InGa5NPSb4 (Pmm2)

InGa5NPSb4 was built from In6NPSb4 (Pmm2; itself made from InSb by substitution) by replacing 83.3% of the In by Ga in an ordered pattern.

The DFT code relaxed the cell in r2SCAN, with the DFT code's soft PAW datasets, plane waves to 500 eV, Gaussian smearing of 0.1 eV. A copy was also relaxed with PBEsol and the machine-learned potential PET-OMat-S.

Computing times, on virtual CPUs of a shared AMD EPYC server
Method | k-points | One run
r2SCAN | 7×2×5 | 2 min on 1 CPU
PBEsol | 7×2×5 | 82 s on 1 CPU
HSE06 | 7×2×5 | 1.8 min on 4 CPUs
PET-OMat-S | n/a | under 1 s on 1 CPU
One run is the wall time to compute the 12-atom cell from scratch, at fixed geometry with those k-points, plus any analysis of its bands, orbitals and charges, which differs between methods.

The formation energy's elemental references include orthorhombic P. The density of states is a broadened average over interpolated bands, and can be 20% or more from the value at the Fermi level itself.

The crystal is orthorhombic, Pmm2 (No. 25), with a = 4.138 Å, b = 12.339 Å, c = 5.778 Å. Its sites are N 1d (1/2, 1/2, 0.285); P 1a (0, 0, 0.736); Ga 2g (0, 0.1542, 0.971), 1c (1/2, 0, 0.516), 2h (1/2, 0.3678, 0.472); In 1b (0, 1/2, 0.094); Sb 2h (1/2, 0.1744, 0.245), 2g (0, 0.3391, 0.747).

Property | r2SCAN | PBEsol | PET-OMat-S
Formation energy (eV/atom) | −0.193 | −0.097 | −0.106
Volume per atom (Å³) | 24.59 | 24.31 | 25.47
Bulk modulus (GPa) | n/a | 63 | 54
Density of states within 0.4 eV of E_F (states/eV per atom) | 0.05 | 0.09 | n/a
Shear modulus (GPa) | n/a | 34 | 32
Debye temperature from elasticity (K) | n/a | 279 | 273

It has no band gap in r2SCAN. It has none in HSE06 either.

At 0 K, r2SCAN finds no imaginary vibration at the zone centre.